Magnetic moments of K3Fe2F9 (P-62c)

The starting structure is that of Cs3Fe2F9 (P-62c), with Cs replaced by K.

Method
VASP relaxed the atoms and the lattice in PBE+U, with PBE PAW potentials (F, K_sv, Fe_pv), a 520 eV cutoff, Gaussian smearing of 0.05 eV, U = 5.3 eV on Fe d and 5×5×2 k-points along the computed cell's own vectors. r2SCAN was run once at that geometry, with no U, from the same starting spins. The spins are collinear and spin–orbit coupling is left out, so no moment has an orbital part. An atom's moment is the part within a sphere round it, so the atoms' moments needn't add up to the cell's. In a test, such moments on V to Ni lay typically 0.2 to 0.4 μB from measured ordered moments. In a test, a search of spin orders like the one below ended with antiparallel spins for three in four known antiferromagnets, and with parallel ones for seven in eight ferromagnets.

Computing times, on virtual CPUs of a shared Intel Xeon server
Method | k-points | Work | Runs | Total CPU time
PBE+U (VASP) | 5×5×2 | 1 cell of 28 atoms, relaxed | 4 | 2.9 h
r2SCAN (VASP) | 5×5×2 | 1 cell of 28 atoms, fixed geometry | 1 | 2 h
A total includes any relaxation, mostly from another method's geometry, and further runs for band edges, spin states, other properties or references, whose cells and meshes can differ.

The relaxed crystal lies within 0.1 Å of the higher symmetry P63/mmc. In a test of crystals so near a higher symmetry, about one in twenty had stopped over 1 meV per atom short of its minimum. The PBE+U formation energy is against the pure elements, each relaxed by the same method but with no U on Fe. It includes the fitted corrections of Wang et al. (2021) that the Materials Project uses: −0.462 eV for each F and −2.256 eV for each Fe. In a test on known compounds, such values lay typically 0.05 eV per atom from measured enthalpies, and over 0.18 in one case of ten. It doesn't show whether the crystal is stable against other compounds.

Structure
The crystal is hexagonal (P-62c). Its 28-atom cell in extended XYZ format, in Å:
28
Lattice="5.9573 0 0 -2.9787 5.1592 0 0 0 14.5766" pbc="T T T"
F 1.681 4.457 10.932
F -1.721 4.387 10.932
F 0.04 1.475 10.932
F 3.019 3.684 3.644
F 4.66 0.703 3.644
F 1.257 0.773 3.644
F 1.553 4.283 5.962
F -1.508 4.363 5.962
F -0.046 1.672 5.962
F 1.553 4.283 1.326
F -1.508 4.363 1.326
F -0.046 1.672 1.326
F 2.933 3.487 13.251
F 4.532 0.876 13.251
F 1.471 0.796 13.251
F 2.933 3.487 8.614
F 4.532 0.876 8.614
F 1.471 0.796 8.614
K 2.979 1.72 10.932
K 0 3.439 3.644
K 2.979 1.72 6.473
K 2.979 1.72 0.816
K 0 3.439 13.761
K 0 3.439 8.104
Fe 0 0 12.383
Fe 0 0 9.482
Fe 0 0 5.094
Fe 0 0 2.194

Spin moments in μB, in the same order of atoms:
PBE+U: 0.11 0.11 0.11 0.11 0.11 0.11 0.12 0.12 0.12 0.12 0.12 0.12 0.12 0.12 0.12 0.12 0.12 0.12 0.00 0.00 0.00 0.00 0.00 0.00 4.39 4.39 4.39 4.39
r2SCAN: 0.13 0.13 0.13 0.13 0.13 0.13 0.15 0.15 0.15 0.15 0.15 0.15 0.15 0.15 0.15 0.15 0.15 0.15 0.00 0.00 0.00 0.00 0.00 0.00 4.24 4.24 4.24 4.24

Results
Net spin moment of the 28-atom cell: PBE+U gives 20.00 μB, r2SCAN gives 20.00 μB
Formation energy: PBE+U gives −2.881 eV/atom
Volume: PBE+U gives 16.00 Å³ per atom

In PBE+U the state given has parallel spins, and a gap at the computed k-points. Its spins started with sizes of 5 μB on Fe. The crystal was first relaxed from a start with parallel spins, and two other patterns of signs were then tried at that geometry. The first state is the one given. The nearest other had antiparallel spins that cancel, and lay within 1 meV per atom of Fe of it, above or below. So small a difference leaves the true order open. The relaxation kept the symmetry of the atoms and their starting spins. Any distortions of under 0.02 Å were then averaged out.